Relaxed structures: K2SiF6

Biaxial strain was applied to K2SiF6 in the (111) plane. Positive strain is tensile. The atoms and the rest of the lattice relaxed, so that the only stress is the imposed one.

K2SiF6 (Fm-3m), relaxed in LDA (VASP):
{"group": "Fm-3m", "cell": {"a": 7.786}, "sites": [["F", "24e", 0, 0, 0.2178], ["K", "8c", 0.25, 0.25, 0.25], ["Si", "4a", 0, 0, 0]]}

K2SiF6 (Fm-3m), -1% biaxial strain in the (111) plane, relaxed in LDA (VASP):
{"group": "R-3m", "cell": {"a": 5.451, "c": 13.605}, "sites": [["F", "18h", 0.0403, 0.5202, 0.7387], ["K", "6c", 0, 0, 0.2483], ["Si", "3a", 0, 0, 0]]}

K2SiF6 (Fm-3m), -0.5% biaxial strain in the (111) plane, relaxed in LDA (VASP):
{"group": "R-3m", "cell": {"a": 5.479, "c": 13.546}, "sites": [["F", "18h", 0.0417, 0.5208, 0.7389], ["K", "6c", 0, 0, 0.2491], ["Si", "3a", 0, 0, 0]]}

K2SiF6 (Fm-3m), +0.5% biaxial strain in the (111) plane, relaxed in LDA (VASP):
{"group": "R-3m", "cell": {"a": 5.534, "c": 13.427}, "sites": [["F", "18h", 0.0444, 0.5222, 0.7395], ["K", "6c", 0, 0, 0.2509], ["Si", "3a", 0, 0, 0]]}

K2SiF6 (Fm-3m), +1% biaxial strain in the (111) plane, relaxed in LDA (VASP):
{"group": "R-3m", "cell": {"a": 5.561, "c": 13.371}, "sites": [["F", "18h", 0.0457, 0.5228, 0.7398], ["K", "6c", 0, 0, 0.2517], ["Si", "3a", 0, 0, 0]]}

K2SiF6 (Fm-3m), +1% biaxial strain in the (111) plane, other dimensions held, relaxed in LDA (VASP):
{"group": "R-3m", "cell": {"a": 5.561, "c": 13.487}, "sites": [["F", "18h", 0.0457, 0.5228, 0.7392], ["K", "6c", 0, 0, 0.2509], ["Si", "3a", 0, 0, 0]]}
